Relaxed structures: BiSe

A uniaxial stress strained BiSe along [1-100]. Positive strain is tensile. The atoms and the rest of the lattice relaxed, so that the only stress is the imposed one.

BiSe (P-3m1), relaxed in vdW-DF3-opt1 (Quantum ESPRESSO):
{"group": "P-3m1", "cell": {"a": 4.225, "c": 22.727}, "sites": [["Bi", "2c", 0, 0, 0.1207], ["Bi", "2d", "1/3", "2/3", 0.2857], ["Bi", "2d", "1/3", "2/3", 0.539], ["Se", "2c", 0, 0, 0.3544], ["Se", "2d", "1/3", "2/3", 0.0539], ["Se", "2d", "1/3", "2/3", 0.7956]]}

BiSe (P-3m1), -1.5% uniaxial strain along [1-100], relaxed in r2SCAN+D3(BJ) (our DFT code):
{"group": "C2/m", "cell": {"a": 7.188, "b": 4.236, "c": 23.533, "beta": 90.67}, "sites": [["Bi", "4i", 0.0009, 0, 0.1228], ["Bi", "4i", 0.1652, 0.5, 0.7159], ["Bi", "4i", 0.1675, 0.5, 0.4626], ["Se", "4i", 0.0016, 0, 0.35], ["Se", "4i", 0.1666, 0.5, 0.9414], ["Se", "4i", 0.1674, 0.5, 0.2045]]}

BiSe (P-3m1), -1.5% uniaxial strain along [1-100], relaxed in rVV10 (our DFT code):
{"group": "C2/m", "cell": {"a": 7.352, "b": 4.332, "c": 23.308, "beta": 90.6}, "sites": [["Bi", "4i", 0.0004, 0, 0.1202], ["Bi", "4i", 0.1658, 0.5, 0.7148], ["Bi", "4i", 0.1676, 0.5, 0.4615], ["Se", "4i", 0.0008, 0, 0.3531], ["Se", "4i", 0.1666, 0.5, 0.9458], ["Se", "4i", 0.167, 0.5, 0.2039]]}

BiSe (P-3m1), -1.5% uniaxial strain along [1-100], relaxed in vdW-DF3-opt1 (Quantum ESPRESSO):
{"group": "C2/m", "cell": {"a": 7.208, "b": 4.247, "c": 22.864, "beta": 90.61}, "sites": [["Bi", "4i", 0.0008, 0, 0.1209], ["Bi", "4i", 0.1654, 0.5, 0.7144], ["Bi", "4i", 0.1676, 0.5, 0.461], ["Se", "4i", 0.001, 0, 0.3544], ["Se", "4i", 0.1663, 0.5, 0.946], ["Se", "4i", 0.1672, 0.5, 0.2044]]}

BiSe (P-3m1), -0.75% uniaxial strain along [1-100], relaxed in r2SCAN+D3(BJ) (our DFT code):
{"group": "C2/m", "cell": {"a": 7.242, "b": 4.228, "c": 23.452, "beta": 90.35}, "sites": [["Bi", "4i", 0.0006, 0, 0.1228], ["Bi", "4i", 0.1656, 0.5, 0.7158], ["Bi", "4i", 0.1677, 0.5, 0.4626], ["Se", "4i", 0.001, 0, 0.35], ["Se", "4i", 0.1665, 0.5, 0.9414], ["Se", "4i", 0.1672, 0.5, 0.2046]]}

BiSe (P-3m1), +0.75% uniaxial strain along [1-100], relaxed in r2SCAN+D3(BJ) (our DFT code):
{"group": "C2/m", "cell": {"a": 7.352, "b": 4.201, "c": 23.324, "beta": 90.33}, "sites": [["Bi", "4i", 0.0006, 0, 0.1227], ["Bi", "4i", 0.1658, 0.5, 0.5374], ["Bi", "4i", 0.1674, 0.5, 0.2843], ["Se", "4i", 0.0009, 0, 0.3501], ["Se", "4i", 0.1663, 0.5, 0.7954], ["Se", "4i", 0.1668, 0.5, 0.0586]]}

BiSe (P-3m1), +0.75% uniaxial strain along [1-100], relaxed in rVV10 (our DFT code):
{"group": "C2/m", "cell": {"a": 7.52, "b": 4.296, "c": 23.116, "beta": 90.31}, "sites": [["Bi", "4i", 0.0003, 0, 0.1201], ["Bi", "4i", 0.1657, 0.5, 0.5385], ["Bi", "4i", 0.1673, 0.5, 0.2853], ["Se", "4i", 0.0005, 0, 0.3531], ["Se", "4i", 0.1665, 0.5, 0.796], ["Se", "4i", 0.1667, 0.5, 0.0542]]}

BiSe (P-3m1), +0.75% uniaxial strain along [1-100], relaxed in vdW-DF3-opt1 (Quantum ESPRESSO):
{"group": "C2/m", "cell": {"a": 7.373, "b": 4.211, "c": 22.669, "beta": 90.32}, "sites": [["Bi", "4i", 0.0005, 0, 0.1207], ["Bi", "4i", 0.1658, 0.5, 0.539], ["Bi", "4i", 0.1674, 0.5, 0.2857], ["Se", "4i", 0.0007, 0, 0.3544], ["Se", "4i", 0.1663, 0.5, 0.7956], ["Se", "4i", 0.1669, 0.5, 0.0539]]}

BiSe (P-3m1), +1.5% uniaxial strain along [1-100], relaxed in r2SCAN+D3(BJ) (our DFT code):
{"group": "C2/m", "cell": {"a": 7.406, "b": 4.192, "c": 23.25, "beta": 90.6}, "sites": [["Bi", "4i", 0.0012, 0, 0.1226], ["Bi", "4i", 0.1658, 0.5, 0.5374], ["Bi", "4i", 0.1681, 0.5, 0.2843], ["Se", "4i", 0.0015, 0, 0.3501], ["Se", "4i", 0.1659, 0.5, 0.7954], ["Se", "4i", 0.167, 0.5, 0.0585]]}

BiSe (P-3m1), +1.5% uniaxial strain along [1-100], relaxed in rVV10 (our DFT code):
{"group": "C2/m", "cell": {"a": 7.575, "b": 4.288, "c": 23.042, "beta": 90.54}, "sites": [["Bi", "4i", 0.0005, 0, 0.12], ["Bi", "4i", 0.1657, 0.5, 0.5385], ["Bi", "4i", 0.1674, 0.5, 0.2853], ["Se", "4i", 0.0006, 0, 0.3531], ["Se", "4i", 0.1665, 0.5, 0.796], ["Se", "4i", 0.1668, 0.5, 0.0542]]}

BiSe (P-3m1), +1.5% uniaxial strain along [1-100], relaxed in vdW-DF3-opt1 (Quantum ESPRESSO):
{"group": "C2/m", "cell": {"a": 7.427, "b": 4.203, "c": 22.593, "beta": 90.57}, "sites": [["Bi", "4i", 0.0008, 0, 0.1206], ["Bi", "4i", 0.1657, 0.5, 0.539], ["Bi", "4i", 0.1676, 0.5, 0.2857], ["Se", "4i", 0.0008, 0, 0.3544], ["Se", "4i", 0.1662, 0.5, 0.7956], ["Se", "4i", 0.167, 0.5, 0.0539]]}

BiSe (P-3m1), +1.5% uniaxial strain along [1-100], other dimensions held, relaxed in r2SCAN+D3(BJ) (our DFT code):
{"group": "C2/m", "cell": {"a": 7.406, "b": 4.213, "c": 23.396, "beta": 90.0}, "sites": [["Bi", "4i", 0.0024, 0, 0.8768], ["Bi", "4i", 0.1649, 0.5, 0.4629], ["Bi", "4i", 0.1664, 0.5, 0.7159], ["Se", "4i", 0.0014, 0, 0.3493], ["Se", "4i", 0.1658, 0.5, 0.2047], ["Se", "4i", 0.1699, 0.5, 0.9404]]}

BiSe (P-3m1), +1.5% uniaxial strain along [1-100], other dimensions held, relaxed in rVV10 (our DFT code):
{"group": "C2/m", "cell": {"a": 7.576, "b": 4.309, "c": 23.176, "beta": 90.0}, "sites": [["Bi", "4i", 0.0026, 0, 0.8796], ["Bi", "4i", 0.1648, 0.5, 0.4618], ["Bi", "4i", 0.1676, 0.5, 0.7148], ["Se", "4i", 0.0006, 0, 0.3526], ["Se", "4i", 0.1655, 0.5, 0.2042], ["Se", "4i", 0.1697, 0.5, 0.9449]]}

BiSe (P-3m1), +1.5% uniaxial strain along [1-100], other dimensions held, relaxed in vdW-DF3-opt1 (Quantum ESPRESSO):
{"group": "C2/m", "cell": {"a": 7.428, "b": 4.225, "c": 22.726, "beta": 90.0}, "sites": [["Bi", "4i", 0.0023, 0, 0.8788], ["Bi", "4i", 0.1649, 0.5, 0.4613], ["Bi", "4i", 0.167, 0.5, 0.7143], ["Se", "4i", 0.001, 0, 0.3539], ["Se", "4i", 0.1657, 0.5, 0.2047], ["Se", "4i", 0.1697, 0.5, 0.945]]}
